MgSb2C2 (P-3m1)

This crystal was built from MgAl2C2 (P-3m1) by replacing Al by Sb.

We optimised the atoms and lattice with plane-wave r2SCAN in VASP, keeping the symmetry. For comparison we relaxed it with PBEsol (VASP) and the machine-learned potential PET-OMat-S.

Computing times, on virtual CPUs of a shared Intel Xeon server
Method | k-points | One run
r2SCAN (VASP) | 13×13×7 | not given
r2SCAN (GPAW) | 13×13×7 | 3.3 min on 6 CPUs
PBEsol (VASP) | 13×13×7 | not given
revTPSS (VASP) | 13×13×7 | not given
PET-OMat-S | n/a | under 1 s on 1 CPU
One run is the wall time to compute the 5-atom cell from scratch, at fixed geometry with those k-points, plus any analysis of its bands, orbitals and charges, which differs between methods.

An atom moved by 0.9 Å as the cell relaxed, so its bonds may not be those that it was built with. The cell's proportions changed by 55% as it relaxed. Spin-orbit coupling is left out of the properties listed below, though the crystal holds Sb. The formation energy's elemental references include diamond-cubic C. The density of states is a broadened average over interpolated bands, and can be 20% or more from the value at the Fermi level itself.

The crystal is trigonal (P-3m1). Its primitive cell in JSON:
{"lattice_angstrom": [[3.3152, 0.0, 0.0], [-1.6576, 2.871, 0.0], [0.0, 0.0, 9.4953]], "species": ["C", "C", "Mg", "Sb", "Sb"], "fractional": [[0.3333, 0.6667, 0.1556], [0.6667, 0.3333, 0.8444], [0.0, 0.0, 0.0], [0.6667, 0.3333, 0.2769], [0.3333, 0.6667, 0.7231]]}

Property | r2SCAN | PBEsol | PET-OMat-S
Band gap (eV) | 0.31 | 0.00 | n/a
Formation energy (eV/atom) | 0.548 | 0.623 | 0.617
Volume per atom (Å³) | 18.08 | 16.60 | 18.89
Bulk modulus (GPa) | n/a | n/a | 31
Density of states at E_F (states/eV per atom) | n/a | 0.11 | n/a
Highest phonon at Γ (cm⁻¹) | n/a | 587 | 610

In r2SCAN the gap is indirect; the valence edge is mainly C p and Sb p; the conduction edge is mainly Sb p and Mg s. Local-orbital PBEsol in the program CP2K disagrees on the formation energy, giving 0.893 eV/atom.

At 0 K, PBEsol finds no imaginary vibration at the zone centre. In r2SCAN it is unstable against its elements.